Relaxed structures: RbBr

The amount of Se in strained RbBr was varied, by putting it in place of one Br atom in cells of 32, 16 and 8 atoms. In each cell the atoms and the lattice normal to the strained plane relaxed.

RbBr (P4/mmm), under +1% of biaxial strain in the (001) plane, relaxed in r2SCAN (GPAW):
{"group": "P4/mmm", "cell": {"a": 4.007, "c": 4.18}, "sites": [["Br", "1d", 0.5, 0.5, 0.5], ["Rb", "1a", 0, 0, 0]]}

RbBr (P4/mmm), under +1% of biaxial strain in the (001) plane, relaxed in WC (SIESTA):
{"group": "P4/mmm", "cell": {"a": 4.007, "c": 4.097}, "sites": [["Br", "1d", 0.5, 0.5, 0.5], ["Rb", "1a", 0, 0, 0]]}

Se substituting for Br in RbBr (P4/mmm), under +1% of biaxial strain in the (001) plane, 6.25% Se, spin-polarized, relaxed in LDA (VASP):
{"group": "I4/mmm", "cell": {"a": 11.333, "c": 15.676}, "sites": [["Br", "2b", 0, 0, 0.5], ["Br", "4c", 0, 0.5, 0], ["Br", "4d", 0, 0.5, 0.25], ["Br", "4e", 0, 0, 0.2373], ["Br", "8f", 0.25, 0.25, 0.25], ["Br", "8h", 0.2455, 0.2455, 0.5], ["Rb", "16n", 0, 0.2492, 0.3734], ["Rb", "16n", 0, 0.2538, 0.1221], ["Se", "2a", 0, 0, 0]]}

Se substituting for Br in RbBr (P4/mmm), under +1% of biaxial strain in the (001) plane, 6.25% Se, spin-polarized, relaxed in WC (SIESTA):
{"group": "I4/mmm", "cell": {"a": 11.333, "c": 16.467}, "sites": [["Br", "2a", 0, 0, 0], ["Br", "4c", 0, 0.5, 0], ["Br", "4d", 0, 0.5, 0.25], ["Br", "4e", 0, 0, 0.2456], ["Br", "8f", 0.25, 0.25, 0.25], ["Br", "8h", 0.2477, 0.2477, 0.5], ["Rb", "16n", 0, 0.2494, 0.3732], ["Rb", "16n", 0, 0.2509, 0.1245], ["Se", "2b", 0, 0, 0.5]]}

Se substituting for Br in RbBr (P4/mmm), under +1% of biaxial strain in the (001) plane, 12.5% Se, spin-polarized, relaxed in LDA (VASP):
{"group": "I4/mmm", "cell": {"a": 8.013, "c": 15.791}, "sites": [["Br", "2a", 0, 0, 0], ["Br", "4c", 0, 0.5, 0], ["Br", "4d", 0, 0.5, 0.25], ["Br", "4e", 0, 0, 0.2531], ["Rb", "16m", 0.2485, 0.2485, 0.1253], ["Se", "2b", 0, 0, 0.5]]}

Se substituting for Br in RbBr (P4/mmm), under +1% of biaxial strain in the (001) plane, 12.5% Se, spin-polarized, relaxed in WC (SIESTA):
{"group": "I4/mmm", "cell": {"a": 8.013, "c": 16.536}, "sites": [["Br", "2a", 0, 0, 0], ["Br", "4c", 0, 0.5, 0], ["Br", "4d", 0, 0.5, 0.25], ["Br", "4e", 0, 0, 0.2488], ["Rb", "16m", 0.2494, 0.2494, 0.1262], ["Se", "2b", 0, 0, 0.5]]}

Se substituting for Br in RbBr (P4/mmm), under +1% of biaxial strain in the (001) plane, 25% Se, spin-polarized, relaxed in LDA (VASP):
{"group": "I4/mmm", "cell": {"a": 8.013, "c": 7.86}, "sites": [["Br", "2b", 0, 0, 0.5], ["Br", "4c", 0, 0.5, 0], ["Rb", "8f", 0.25, 0.25, 0.25], ["Se", "2a", 0, 0, 0]]}

Se substituting for Br in RbBr (P4/mmm), under +1% of biaxial strain in the (001) plane, 25% Se, spin-polarized, relaxed in r2SCAN (GPAW) (doubtful: it relaxed to a cell whose proportions differ from the given one's by over 8%):
{"group": "I4/mmm", "cell": {"a": 8.013, "c": 8.543}, "sites": [["Br", "2b", 0, 0, 0.5], ["Br", "4c", 0, 0.5, 0], ["Rb", "8f", 0.25, 0.25, 0.25], ["Se", "2a", 0, 0, 0]]}

Se substituting for Br in RbBr (P4/mmm), under +1% of biaxial strain in the (001) plane, 25% Se, spin-polarized, relaxed in WC (SIESTA):
{"group": "I4/mmm", "cell": {"a": 8.013, "c": 8.293}, "sites": [["Br", "2b", 0, 0, 0.5], ["Br", "4c", 0, 0.5, 0], ["Rb", "8f", 0.25, 0.25, 0.25], ["Se", "2a", 0, 0, 0]]}
